NaCoTi3O8 (Cm)

The starting structure is that of NaFeTi3O8 (Cm), with Fe replaced by Co.

Method
VASP relaxed the atoms and the lattice in PBE+U, with PBE PAW potentials (O, Na_pv, Ti_pv, Co), a 520 eV cutoff, Gaussian smearing of 0.05 eV, U = 3.32 eV on Co d and 4×4×4 k-points along the computed cell's own vectors. r2SCAN was run once at that geometry, with no U, from the same starting spins. The spins are collinear and spin–orbit coupling is left out, so no moment has an orbital part. An atom's moment is the part within a sphere round it, so the atoms' moments needn't add up to the cell's. In a test, such moments on V to Ni lay typically 0.2 to 0.4 μB from measured ordered moments. In a test, a search of spin orders like the one below ended with antiparallel spins for three in four known antiferromagnets, and with parallel ones for seven in eight ferromagnets.

Computing times, on virtual CPUs of a shared Intel Xeon server
Method | k-points | Work | Runs | Total CPU time
PBE+U (VASP) | 4×4×4 | 1 cell of 26 atoms, relaxed | 21 | 32 h
r2SCAN (VASP) | 4×4×4 | 1 cell of 26 atoms, fixed geometry | 1 | 2.3 h
A total includes any relaxation, mostly from another method's geometry, and further runs for band edges, spin states, other properties or references, whose cells and meshes can differ.

The PBE+U formation energy is against the pure elements, each relaxed by the same method but with no U on Co. It includes the fitted corrections of Wang et al. (2021) that the Materials Project uses: −0.687 eV for each O and −1.638 eV for each Co. In a test on known compounds, such values lay typically 0.05 eV per atom from measured enthalpies, and over 0.18 in one case of ten. It doesn't show whether the crystal is stable against other compounds.

Structure
The crystal is monoclinic (Cm). Its 26-atom cell in fractional coordinates:
a, b, c = 6.494, 7.554, 7.554 Å; α, β, γ = 118.87°, 84.26°, 113.64°
O 0.1065 0.4592 0.094
O 0.8834 0.5381 0.9036
O 0.2496 0.8118 0.813
O 0.7425 0.6799 0.6914
O 0.5276 0.7098 0.054
O 0.479 0.2962 0.9433
O 0.7297 0.5752 0.2897
O 0.2726 0.4217 0.7146
O 0.1065 0.9592 0.594
O 0.8834 0.0381 0.4036
O 0.2496 0.3118 0.313
O 0.7425 0.1799 0.1914
O 0.5276 0.2098 0.554
O 0.479 0.7962 0.4433
O 0.7297 0.0752 0.7897
O 0.2726 0.9217 0.2146
Na 0.0185 0.0226 0.9866
Na 0.0185 0.5226 0.4866
Ti 0.2004 0.6487 0.9514
Ti 0.7906 0.3454 0.0499
Ti 0.5933 0.4985 0.7981
Ti 0.2004 0.1487 0.4514
Ti 0.7906 0.8454 0.5499
Ti 0.5933 0.9985 0.2981
Co 0.4062 0.4927 0.2104
Co 0.4062 0.9927 0.7104

Spin moments in μB, in the same order of atoms:
PBE+U: 0.04 0.00 −0.24 0.00 0.04 0.00 0.11 0.00 −0.04 0.00 0.24 0.00 −0.04 0.00 −0.11 0.00 0.00 0.00 −0.04 0.02 0.00 0.04 −0.02 0.00 2.99 −2.99
r2SCAN: 0.05 0.00 −0.27 0.00 0.04 0.00 0.12 0.00 −0.05 0.00 0.27 0.00 −0.04 0.00 −0.12 0.00 0.00 0.00 −0.04 0.02 0.00 0.04 −0.02 0.00 2.92 −2.92

Results
Property | Method and value
Net spin moment of the 26-atom cell | PBE+U gives 0.00 μB, r2SCAN gives 0.00 μB
Formation energy | PBE+U gives −2.904 eV/atom
Volume | PBE+U gives 11.36 Å³ per atom

In PBE+U the state given has antiparallel spins that cancel, and a gap at the computed k-points. Its spins started with sizes of 4 μB on Co. The cell was doubled to hold this order. The crystal was first relaxed from a start with parallel spins, and two other patterns of signs were then tried at that geometry. The lower lay 84 meV per atom of Co below the first state, so it was relaxed in its turn and is the one given. The first had parallel spins, with a net moment of 6.50 μB for this cell. An order that wasn't tried may lie lower. The same was done from low starting moments on Co, which ended 9 meV per atom higher, with no moment on Co. The relaxation kept the symmetry of the atoms and their starting spins. Any distortions of under 0.02 Å were then averaged out.